Relaxed structures: Ta4InC2P

In Ta4InC2P, one Ta atom in 16 (site 1 of 2) was replaced by Nb or Hf. All runs used one cell of 32 atoms, in which the atoms and the lattice relaxed.

Nb substituting for Ta (site 1 of 2) in Ta4InC2P (P-6m2), 1 in 16, relaxed in r2SCAN (VASP):
{"group": "P3m1", "cell": {"a": 6.471, "c": 12.891}, "sites": [["C", "1c", "2/3", "1/3", 0.2716], ["C", "1c", "2/3", "1/3", 0.7287], ["C", "3d", 0.1651, 0.3302, 0.2707], ["C", "3d", 0.1665, 0.333, 0.7286], ["In", "1b", "1/3", "2/3", 0], ["In", "3d", 0.3345, 0.1672, 0], ["Nb", "1b", "1/3", "2/3", 0.3668], ["P", "1a", 0, 0, 0.5], ["P", "3d", 0.5, 0.0001, 0.5003], ["Ta", "1a", 0, 0, 0.1839], ["Ta", "1a", 0, 0, 0.8151], ["Ta", "1b", "1/3", "2/3", 0.6337], ["Ta", "3d", 0, 0.5, 0.8148], ["Ta", "3d", 0.0008, 0.5004, 0.1856], ["Ta", "3d", 0.3329, 0.1665, 0.3663], ["Ta", "3d", 0.3336, 0.1668, 0.6338]]}

Nb substituting for Ta (site 1 of 2) in Ta4InC2P (P-6m2), 1 in 16, relaxed in PBEsol (VASP):
{"group": "P3m1", "cell": {"a": 6.412, "c": 12.874}, "sites": [["C", "1c", "2/3", "1/3", 0.2711], ["C", "1c", "2/3", "1/3", 0.7291], ["C", "3d", 0.1656, 0.3311, 0.2704], ["C", "3d", 0.1665, 0.3331, 0.7291], ["In", "1b", "1/3", "2/3", 0.0001], ["In", "3d", 0.3342, 0.1671, 0], ["Nb", "1b", "1/3", "2/3", 0.366], ["P", "1a", 0, 0, 0.5], ["P", "3d", 0.0001, 0.5001, 0.5001], ["Ta", "1a", 0, 0, 0.1832], ["Ta", "1a", 0, 0, 0.8162], ["Ta", "1b", "1/3", "2/3", 0.6343], ["Ta", "3d", 0, 0.5, 0.8159], ["Ta", "3d", 0.0006, 0.5003, 0.1844], ["Ta", "3d", 0.333, 0.1665, 0.3657], ["Ta", "3d", 0.3335, 0.1667, 0.6343]]}

Hf substituting for Ta (site 1 of 2) in Ta4InC2P (P-6m2), 1 in 16, relaxed in r2SCAN (VASP):
{"group": "P3m1", "cell": {"a": 6.487, "c": 12.897}, "sites": [["C", "1c", "2/3", "1/3", 0.2715], ["C", "1c", "2/3", "1/3", 0.7293], ["C", "3d", 0.1666, 0.3332, 0.2703], ["C", "3d", 0.1673, 0.3347, 0.7288], ["Hf", "1b", "1/3", "2/3", 0.3689], ["In", "1b", "1/3", "2/3", 0.9998], ["In", "3d", 0.3326, 0.1663, 0.9994], ["P", "1a", 0, 0, 0.5006], ["P", "3d", 0.5023, 0.0047, 0.5019], ["Ta", "1a", 0, 0, 0.1837], ["Ta", "1a", 0, 0, 0.814], ["Ta", "1b", "1/3", "2/3", 0.6332], ["Ta", "3d", 0.0004, 0.5002, 0.8148], ["Ta", "3d", 0.3323, 0.1661, 0.3656], ["Ta", "3d", 0.3335, 0.1668, 0.6345], ["Ta", "3d", 0.5005, 0.0011, 0.1843]]}

Hf substituting for Ta (site 1 of 2) in Ta4InC2P (P-6m2), 1 in 16, relaxed in PBEsol (VASP):
{"group": "P3m1", "cell": {"a": 6.431, "c": 12.875}, "sites": [["C", "1c", "2/3", "1/3", 0.271], ["C", "1c", "2/3", "1/3", 0.7297], ["C", "3d", 0.1663, 0.3326, 0.2698], ["C", "3d", 0.1673, 0.3345, 0.7292], ["Hf", "1b", "1/3", "2/3", 0.3683], ["In", "1b", "1/3", "2/3", 0.9998], ["In", "3d", 0.3329, 0.1664, 0.9994], ["P", "1a", 0, 0, 0.5006], ["P", "3d", 0.5023, 0.0047, 0.5019], ["Ta", "1a", 0, 0, 0.1824], ["Ta", "1a", 0, 0, 0.8152], ["Ta", "1b", "1/3", "2/3", 0.6336], ["Ta", "3d", 0.0005, 0.5002, 0.8158], ["Ta", "3d", 0.3323, 0.1662, 0.3651], ["Ta", "3d", 0.3335, 0.1668, 0.6351], ["Ta", "3d", 0.5004, 0.0008, 0.1834]]}
